Relaxed structures: Ta3Sn

One point defect at a time was put into Ta3Sn: Ta vacancy (site 1 of 2); Sn-on-Ta antisite (site 1 of 2). The perfect cell has 32 atoms. Its lattice was held, and the atoms relaxed.

A neutral Ta vacancy (site 1 of 2) in Ta3Sn (P4/mmm), 32-atom cell, relaxed in r2SCAN:
{"group": "I4/mmm", "cell": {"a": 8.883, "c": 15.027}, "sites": [["Sn", "8f", 0.25, 0.25, 0.25], ["Sn", "8h", 0.2498, 0.2498, 0], ["Ta", "2b", 0, 0, 0.5], ["Ta", "4c", 0, 0.5, 0], ["Ta", "4d", 0, 0.5, 0.25], ["Ta", "4e", 0, 0, 0.2557], ["Ta", "16n", 0, 0.2413, 0.1244], ["Ta", "16n", 0, 0.252, 0.3745]]}

A neutral Ta vacancy (site 1 of 2) in Ta3Sn (P4/mmm), 32-atom cell, relaxed in PBEsol:
{"group": "I4/mmm", "cell": {"a": 8.876, "c": 14.759}, "sites": [["Sn", "8f", 0.25, 0.25, 0.25], ["Sn", "8h", 0.25, 0.25, 0.5], ["Ta", "2b", 0, 0, 0.5], ["Ta", "4c", 0, 0.5, 0], ["Ta", "4d", 0, 0.5, 0.25], ["Ta", "4e", 0, 0, 0.2564], ["Ta", "16n", 0, 0.2409, 0.124], ["Ta", "16n", 0, 0.252, 0.3748]]}

A neutral Ta vacancy (site 1 of 2) in Ta3Sn (P4/mmm), 32-atom cell, relaxed in r2SCAN+SOC:
{"group": "I4/mmm", "cell": {"a": 8.884, "c": 15.008}, "sites": [["Sn", "8f", 0.25, 0.25, 0.25], ["Sn", "8h", 0.2498, 0.2498, 0.5], ["Ta", "2b", 0, 0, 0.5], ["Ta", "4c", 0, 0.5, 0], ["Ta", "4d", 0, 0.5, 0.25], ["Ta", "4e", 0, 0, 0.2552], ["Ta", "16n", 0, 0.2418, 0.1241], ["Ta", "16n", 0, 0.2519, 0.3744]]}

A neutral Sn-on-Ta antisite (site 1 of 2) in Ta3Sn (P4/mmm), 32-atom cell, relaxed in r2SCAN:
{"group": "I4/mmm", "cell": {"a": 8.883, "c": 15.027}, "sites": [["Sn", "2a", 0, 0, 0], ["Sn", "8f", 0.25, 0.25, 0.25], ["Sn", "8h", 0.2418, 0.2418, 0.5], ["Ta", "2b", 0, 0, 0.5], ["Ta", "4c", 0, 0.5, 0], ["Ta", "4d", 0, 0.5, 0.25], ["Ta", "4e", 0, 0, 0.2536], ["Ta", "16n", 0, 0.2487, 0.1236], ["Ta", "16n", 0, 0.251, 0.3728]]}

A neutral Sn-on-Ta antisite (site 1 of 2) in Ta3Sn (P4/mmm), 32-atom cell, relaxed in PBEsol:
{"group": "I4/mmm", "cell": {"a": 8.876, "c": 14.759}, "sites": [["Sn", "2a", 0, 0, 0], ["Sn", "8f", 0.25, 0.25, 0.25], ["Sn", "8h", 0.242, 0.242, 0.5], ["Ta", "2b", 0, 0, 0.5], ["Ta", "4c", 0, 0.5, 0], ["Ta", "4d", 0, 0.5, 0.25], ["Ta", "4e", 0, 0, 0.253], ["Ta", "16n", 0, 0.2502, 0.1232], ["Ta", "16n", 0, 0.2507, 0.3727]]}

A neutral Sn-on-Ta antisite (site 1 of 2) in Ta3Sn (P4/mmm), 32-atom cell, relaxed in r2SCAN+SOC:
{"group": "I4/mmm", "cell": {"a": 8.884, "c": 15.008}, "sites": [["Sn", "2a", 0, 0, 0], ["Sn", "8f", 0.25, 0.25, 0.25], ["Sn", "8h", 0.2417, 0.2417, 0.5], ["Ta", "2b", 0, 0, 0.5], ["Ta", "4c", 0, 0.5, 0], ["Ta", "4d", 0, 0.5, 0.25], ["Ta", "4e", 0, 0, 0.253], ["Ta", "16n", 0, 0.2493, 0.1235], ["Ta", "16n", 0, 0.2509, 0.3728]]}
